Relaxed structures: Co2NiCu

Films of Co2NiCu with (11-20) faces were cut to different thicknesses. Each has the bulk's composition, and bare surfaces. The in-plane lattice was held at the bulk's, and all atoms relaxed.

The (11-20) surface of Co2NiCu (R3m), 3.7 Å film, spin-polarized, relaxed in PBEsol:
12
Lattice="8.2113 0 0 -0.7374 4.1976 0 0 0 15.4606" pbc="T T F"
Cu 5.543 3.153 6.512
Co 1.785 1.039 6.609
Co 7.84 2.074 6.622
Ni 3.244 4.179 6.588
Co 8.193 0.012 7.73
Cu 5.881 1.044 7.73
Ni 3.651 2.087 7.73
Co 1.43 3.11 7.73
Co 7.84 2.074 8.839
Co 1.785 1.039 8.851
Cu 5.543 3.153 8.948
Ni 3.244 4.179 8.873

The (11-20) surface of Co2NiCu (R3m), 4.9 Å film, spin-polarized, relaxed in PBEsol:
16
Lattice="8.2113 0 0 -0.7374 4.1976 0 0 0 16.6909" pbc="T T F"
Cu 5.537 3.139 6.516
Co 1.792 1.049 6.646
Ni 3.235 4.191 6.608
Co -0.359 2.074 6.658
Cu 5.891 1.032 7.668
Ni 3.651 2.094 7.683
Co 1.426 3.136 7.688
Co 7.445 4.179 7.681
Co 1.794 1.037 9.003
Co 7.814 2.08 9.01
Cu 5.523 3.131 9.023
Ni 3.282 4.193 9.008
Co 1.423 3.148 10.045
Co -0.727 4.172 10.033
Ni 3.604 2.092 10.083
Cu 5.906 1.04 10.175

The (11-20) surface of Co2NiCu (R3m), 6.2 Å film, spin-polarized, relaxed in PBEsol:
20
Lattice="8.2113 0 0 -0.7374 4.1976 0 0 0 17.9212" pbc="T T F"
Cu 5.537 3.146 6.502
Co 1.788 1.041 6.626
Co -0.366 2.085 6.638
Ni 3.24 4.181 6.609
Cu 5.894 1.037 7.67
Ni 3.645 2.088 7.696
Co 1.417 3.121 7.695
Co 7.467 4.197 7.705
Co 1.783 1.042 8.961
Co 7.817 2.078 8.961
Cu 5.534 3.138 8.961
Ni 3.271 4.182 8.961
Ni 3.645 2.088 10.226
Co 1.417 3.121 10.226
Co 7.467 4.197 10.216
Cu 5.894 1.037 10.251
Co 1.788 1.041 11.295
Co -0.366 2.085 11.284
Ni 3.24 4.181 11.313
Cu 5.537 3.146 11.419

The (11-20) surface of Co2NiCu (R3m), 7.4 Å film, spin-polarized, relaxed in PBEsol:
24
Lattice="8.2113 0 0 -0.7374 4.1976 0 0 0 19.1515" pbc="T T F"
Cu 5.532 3.138 6.507
Co 1.793 1.043 6.641
Ni 3.24 4.187 6.607
Co 7.844 2.086 6.651
Co 8.195 0.003 7.689
Cu 5.894 1.034 7.668
Ni 3.642 2.092 7.716
Co 1.426 3.123 7.687
Co 1.777 1.033 8.969
Co 7.834 2.088 8.977
Cu 5.537 3.135 8.963
Ni 3.267 4.179 8.964
Cu 5.905 1.037 10.188
Ni 3.636 2.08 10.187
Co 1.408 3.132 10.183
Co 7.465 4.187 10.175
Ni 3.274 4.191 11.435
Co 1.795 1.024 11.464
Co 7.827 2.102 11.463
Cu 5.526 3.133 11.484
Ni 3.609 2.088 12.545
Co 1.424 3.142 12.511
Co 7.475 4.185 12.501
Cu 5.9 1.04 12.645
